Computed properties of Ba4Zr3O10 (I4/mmm)

The starting structure is a calculated one from the Alexandria database (agm005584355).

We optimised the atoms and lattice with plane-wave r2SCAN in VASP, keeping the symmetry. We then ran the hybrid HSE06 (VASP) on the result. For comparison we relaxed it with PBEsol (VASP) and the machine-learned potential SevenNet-l3i5+D3(BJ).

Computing times, on virtual CPUs of a shared Intel Xeon server
Method | k-points | One run
r2SCAN (VASP) | 5×5×5 | 3.7 min on 8 CPUs
PBEsol (VASP) | 5×5×5 | 3.7 min on 4 CPUs
SCAN (VASP) | 5×5×5 | 16 min on 4 CPUs
r2SCANh (VASP) | 3×3×3 | 21 min on 16 CPUs
HSE06 (VASP) | 3×3×3 | 20 min on 16 CPUs
SevenNet-l3i5+D3(BJ) | n/a | 1.1 s on 1 CPU
One run is the wall time to compute the 17-atom cell from scratch, at fixed geometry with those k-points, plus any analysis of its bands, orbitals and charges, which differs between methods.

The crystal is tetragonal, I4/mmm (No. 139), with a = 4.206 Å, c = 30.257 Å. Its sites are O 4c (0, 1/2, 0), 4e (0, 0, 0.0695), 4e (0, 0, 0.2090), 8g (0, 1/2, 0.1390); Zr 2a (0, 0, 0), 4e (0, 0, 0.1399); Ba 4e (0, 0, 0.2962), 4e (0, 0, 0.4311). Zr has 6 O at 2.09 to 2.13 Å.

Band gap (eV): r2SCAN gives 3.71, HSE06 gives 4.69, PBEsol gives 3.14
Formation energy (eV/atom): r2SCAN gives −3.565, PBEsol gives −3.345, SevenNet-l3i5+D3(BJ) gives −3.251
Volume per atom (Å³): r2SCAN gives 15.74, PBEsol gives 15.44, SevenNet-l3i5+D3(BJ) gives 16.01
Bulk modulus (GPa): SevenNet-l3i5+D3(BJ) gives 132
Harmonic-mean electron mass (m_e): r2SCAN gives 0.544, PBEsol gives 0.511

In r2SCAN the gap is indirect; the valence edge is mainly O p; the conduction edge is mainly Zr d.

At 0 K, SevenNet-l3i5+D3(BJ) finds it unstable, with imaginary vibration in a supercell of 68 atoms (down to 38i cm⁻¹).